Relaxed structures: SnSiGe2

A uniaxial stress strained SnSiGe2 along [11-20]. Positive strain is tensile. The atoms and the rest of the lattice relaxed, so that the only stress is the imposed one.

SnSiGe2 (P3m1), relaxed in LDA (VASP):
{"group": "P3m1", "cell": {"a": 4.082, "c": 6.74}, "sites": [["Ge", "1b", "1/3", "2/3", 0.9335], ["Ge", "1c", "2/3", "1/3", 0.0497], ["Si", "1b", "1/3", "2/3", 0.5776], ["Sn", "1c", "2/3", "1/3", 0.4393]]}

SnSiGe2 (P3m1), -3% uniaxial strain along [11-20], relaxed in LDA (VASP):
{"group": "Cm", "cell": {"a": 7.136, "b": 3.959, "c": 6.768, "beta": 90.07}, "sites": [["Ge", "2a", 0.1651, 0.5, 0.9328], ["Ge", "2a", 0.3358, 0, 0.0505], ["Si", "2a", 0.1636, 0.5, 0.579], ["Sn", "2a", 0.3355, 0, 0.4377]]}

SnSiGe2 (P3m1), -1.5% uniaxial strain along [11-20], relaxed in LDA (VASP):
{"group": "Cm", "cell": {"a": 7.103, "b": 4.021, "c": 6.754, "beta": 90.03}, "sites": [["Ge", "2a", 0.1658, 0.5, 0.9331], ["Ge", "2a", 0.3346, 0, 0.0501], ["Si", "2a", 0.1652, 0.5, 0.5782], ["Sn", "2a", 0.3345, 0, 0.4385]]}

SnSiGe2 (P3m1), +1.5% uniaxial strain along [11-20], relaxed in LDA (VASP):
{"group": "Cm", "cell": {"a": 7.036, "b": 4.143, "c": 6.727, "beta": 90.03}, "sites": [["Ge", "2a", 0.1679, 0.5, 0.0493], ["Ge", "2a", 0.3325, 0, 0.9339], ["Si", "2a", 0.3318, 0, 0.5769], ["Sn", "2a", 0.1678, 0.5, 0.4399]]}

SnSiGe2 (P3m1), +3% uniaxial strain along [11-20], relaxed in LDA (VASP):
{"group": "Cm", "cell": {"a": 7.001, "b": 4.204, "c": 6.715, "beta": 90.04}, "sites": [["Ge", "2a", 0.1691, 0.5, 0.0489], ["Ge", "2a", 0.3318, 0, 0.9342], ["Si", "2a", 0.3303, 0, 0.5764], ["Sn", "2a", 0.1688, 0.5, 0.4405]]}

SnSiGe2 (P3m1), +3% uniaxial strain along [11-20], other dimensions held, relaxed in LDA (VASP):
{"group": "Cm", "cell": {"a": 7.07, "b": 4.204, "c": 6.74, "beta": 90.0}, "sites": [["Ge", "2a", 0.1684, 0.5, 0.0489], ["Ge", "2a", 0.3322, 0, 0.9341], ["Si", "2a", 0.3311, 0, 0.5761], ["Sn", "2a", 0.1683, 0.5, 0.4409]]}
